Relaxed structures: Ni3O4

In Ni3O4, one O atom in 16 was replaced by F or Cl. All runs used one cell of 28 atoms, in which the atoms and the lattice relaxed.

F substituting for O in Ni3O4 (I41/amd), 1 in 16, spin-polarized, relaxed in PBEsol (doubtful):
28
Lattice="4.0487 0 -4.0487 4.0147 -0.0323 4.0147 0.0322 -8.0708 0.0322" pbc="T T T"
O 2.985 -6.98 -2.918
O 1.131 -6.98 -1.063
O 5.152 -2.927 -1.116
Ni 3.042 -7.13 -1.007
F 3.092 -5.041 -0.957
O 3.091 -1.019 -0.958
Ni 5.034 -1.024 -1.044
O 4.968 -7.184 -0.935
Ni 4.287 -3.819 0.238
O 3.113 -7.184 0.919
O 0.922 -4.977 0.922
O 7.149 -3.166 0.886
O 4.939 -0.954 0.89
Ni 5.059 -7.094 1.01
Ni 7.075 -5.1 0.956
Ni 1.005 -3.041 1.005
Ni 3.004 -1.024 0.985
O 5.18 -5.166 1.131
O 2.933 -2.927 1.103
O 1.077 -1.104 1.077
Ni 5.989 -2.115 1.94
Ni 1.995 -6.107 1.995
O 2.928 -1.088 2.928
Ni 5.005 -5.1 3.026
O 3.042 -4.985 3.042
Ni 3.014 -3.041 3.014
O 4.935 -3.166 3.101
Ni 4.046 -8.098 4.046

Cl substituting for O in Ni3O4 (I41/amd), 1 in 16, spin-polarized, relaxed in PBEsol (doubtful):
28
Lattice="4.0765 0 -4.0765 4.0477 -0.0247 4.0477 0.0244 -8.1368 0.0244" pbc="T T T"
O 5.223 -2.902 -1.115
Ni 5.075 -1.026 -1.058
O 4.993 -7.273 -0.957
Ni 3.043 -7.245 -1.034
O 3.112 -1.054 -0.964
Cl 3.196 -4.994 -0.88
Ni 4.452 -3.715 0.376
O 3.12 -7.273 0.917
Ni 7.115 -5.154 0.919
O 0.897 -5.026 0.897
O 7.189 -3.176 0.86
O 4.967 -0.965 0.891
Ni 5.08 -7.166 1.004
Ni 1.004 -3.061 1.004
Ni 3.018 -1.026 0.999
O 7.029 -7.1 1.083
O 2.961 -2.902 1.147
O 1.083 -1.105 1.083
O 5.23 -5.222 1.153
Ni 6.025 -2.133 1.949
Ni 1.989 -6.169 1.989
O 2.947 -1.068 2.947
O 5.16 -7.1 2.953
Ni 4.996 -5.154 3.038
O 3.036 -5.032 3.036
Ni 3.032 -3.041 3.032
O 4.937 -3.176 3.113
Ni 4.043 -0.033 4.043
